Computed properties of Ni2Pd2SbAs (P4mm)

Ni2Pd2SbAs was derived from Rh2Pd2SbAs (P4mm) by replacing Rh by Ni.

Structure relaxed by r2SCAN in our DFT code. Relaxed separately: the hybrid HSE06 (our DFT code), PBEsol (our DFT code) and the machine-learned potential SevenNet-l3i5.

Computing times, on virtual CPUs of a shared AMD EPYC server
Method | k-points | One run
r2SCAN (our DFT code) | 10×10×6 | 81 s on 1 CPU
r2SCAN (VASP) | 10×10×6 | not given
PBEsol (our DFT code) | 10×10×6 | 55 s on 1 CPU
r2SCAN (our DFT code, second run) | 10×10×6 | 51 s on 1 CPU
v2-sregTM (VASP) | 10×10×6 | not given
HSE06 (our DFT code) | 8×8×5 | 78 s on 4 CPUs
HISS (our DFT code) | 8×8×5 | 70 s on 4 CPUs
SevenNet-l3i5 | n/a | under 1 s on 1 CPU
One run is the wall time to compute the 6-atom cell from scratch, at fixed geometry with those k-points, plus any analysis of its bands, orbitals and charges, which differs between methods.

A machine-learned potential finds that this structure, once disturbed, distorts and gains at least 20 meV per atom. The properties listed below are for a state with no moment on Ni. HSE06 tends to make a metal's bands too wide and its moments too large, so a GGA is often nearer to measurement. The density of states is a broadened average over interpolated bands, and can be 20% or more from the value at the Fermi level itself.

data_Ni2Pd2SbAs
_symmetry_space_group_name_H-M 'P4mm'
_symmetry_Int_Tables_number 99
_cell_length_a 3.857
_cell_length_b 3.857
_cell_length_c 6.142
_cell_angle_alpha 90
_cell_angle_beta 90
_cell_angle_gamma 90
loop_
_atom_site_label
_atom_site_fract_x
_atom_site_fract_y
_atom_site_fract_z
As1 0.5 0.5 0.2277
Ni1 0 0.5 0.9991
Pd1 0 0 0.3059
Pd2 0.5 0.5 0.6408
Sb1 0 0 0.7311

Property | Method and value
Formation energy (eV/atom) | r2SCAN gives −0.269, HSE06 gives −0.388, PBEsol gives −0.292, SevenNet-l3i5 gives −0.363
Volume per atom (Å³) | r2SCAN gives 15.23, HSE06 gives 15.03, PBEsol gives 14.89, SevenNet-l3i5 gives 15.42
Density of states at E_F (states/eV per atom) | r2SCAN gives 0.72, HSE06 gives 0.54, PBEsol gives 0.77

It has no band gap in r2SCAN. It has none in HSE06 or HISS either.

At 0 K, SevenNet-l3i5 finds it unstable against strain.